Relaxed structures: Fe7Pt6Pd

The amount of Ru in Fe7Pt6Pd was varied, by putting it in place of one Fe atom (site 1 of 4) in cells of 28 and 14 atoms. In each cell the atoms and the lattice relaxed.

Ru substituting for Fe (site 1 of 4) in Fe7Pt6Pd (P4/mmm), 7.14% Ru, spin-polarized, relaxed in PBEsol:
28
Lattice="-2.6818 2.6818 0 -2.6818 -2.6818 0 2.6818 0 26.1817" pbc="T T T"
Pd -1.341 -1.341 0.019
Pd -1.341 1.341 0.019
Fe -2.682 0 1.871
Fe 0 0 1.871
Pt -1.341 -1.341 3.725
Pt -1.341 1.341 3.725
Fe -2.682 0 5.591
Fe 0 0 5.592
Pt -1.341 -1.341 7.454
Pt -1.341 1.341 7.454
Fe -2.682 0 9.319
Fe 0 0 9.316
Pt -1.341 -1.341 11.183
Pt -1.341 1.341 11.183
Fe -2.682 0 13.041
Fe 0 0 13.034
Pt -1.341 -1.341 14.916
Pt -1.341 1.341 14.916
Fe -2.682 0 16.836
Ru 0 0 16.836
Pt -1.341 -1.341 18.755
Pt -1.341 1.341 18.755
Fe -2.682 0 20.63
Fe 0 0 20.638
Pt -1.341 -1.341 22.493
Pt -1.341 1.341 22.493
Fe -2.682 0 24.348
Fe 0 0 24.351

Ru substituting for Fe (site 1 of 4) in Fe7Pt6Pd (P4/mmm), 14.3% Ru, spin-polarized, relaxed in PBEsol:
14
Lattice="2.6881 0 0 0 2.6881 0 0 0 26.1428" pbc="T T T"
Pd 1.344 1.344 0.028
Fe 0 0 1.873
Pt 1.344 1.344 3.719
Fe 0 0 5.579
Pt 1.344 1.344 7.435
Fe 0 0 9.293
Pt 1.344 1.344 11.152
Fe 0 0 12.994
Pt 1.344 1.344 14.868
Ru 0 0 16.81
Pt 1.344 1.344 18.753
Fe 0 0 20.627
Pt 1.344 1.344 22.474
Fe 0 0 24.324
